Relaxed structures: ZrTiO4

Films of ZrTiO4 with (010) faces were cut to different thicknesses. Each has the bulk's composition, and bare surfaces. Indices refer to the conventional cell of the ordered crystal (P21212). The in-plane lattice was held at the bulk's, and all atoms relaxed.

The (010) surface of ZrTiO4 (P21212), 5.1 Å film, relaxed in PBE (VASP):
12
Lattice="5.704 0 0 0 4.7658 0 0 0 17.3714" pbc="T T F"
O 3.957 3.496 6.605
O 0.976 3.811 6.643
Zr 2.393 2.636 7.447
Ti 5.236 4.443 7.532
O 3.516 0.926 8.077
O 0.602 1.368 8.14
O 5.102 3.751 9.231
O 2.188 3.309 9.295
Ti 0.468 2.061 9.839
Zr 3.311 0.253 9.924
O 4.728 1.428 10.728
O 1.747 1.113 10.767

The (010) surface of ZrTiO4 (P21212), 7.7 Å film, relaxed in PBE (VASP):
18
Lattice="5.704 0 0 0 4.7658 0 0 0 19.9373" pbc="T T F"
O 3.849 3.49 6.606
O 0.892 3.794 6.609
Zr 2.257 2.482 7.395
Ti 5.125 4.467 7.456
O 3.595 0.956 8.112
O 0.662 1.369 8.284
O 2.079 3.391 9.149
O 4.999 3.644 9.14
Zr 3.326 0 9.969
Ti 0.488 2.383 9.969
O 4.999 1.121 10.798
O 2.079 1.375 10.789
O 0.662 3.397 11.653
O 3.595 3.81 11.825
Ti 5.125 0.299 12.482
Zr 2.257 2.284 12.542
O 0.892 0.972 13.328
O 3.849 1.276 13.331

The (010) surface of ZrTiO4 (P21212), 10.3 Å film, relaxed in PBE (VASP):
24
Lattice="5.704 0 0 0 4.7658 0 0 0 22.5032" pbc="T T F"
O 3.914 3.508 6.546
O 0.949 3.797 6.594
Zr 2.354 2.577 7.394
Ti 5.182 4.447 7.457
O 3.663 0.98 8.06
O 0.727 1.347 8.28
O 5.046 3.64 9.111
O 2.154 3.413 9.157
Zr 3.343 0.145 9.924
Ti 0.478 2.218 9.904
O 4.991 1.147 10.815
O 2.017 1.376 10.836
O 0.713 3.53 11.689
O 3.687 3.759 11.667
Zr 2.361 2.528 12.58
Ti 5.226 4.601 12.599
O 3.549 1.03 13.346
O 0.658 1.257 13.392
O 4.977 3.729 14.223
O 2.041 3.363 14.443
Ti 0.522 2.064 15.047
Zr 3.35 0.194 15.109
O 4.755 1.414 15.91
O 1.79 1.125 15.957
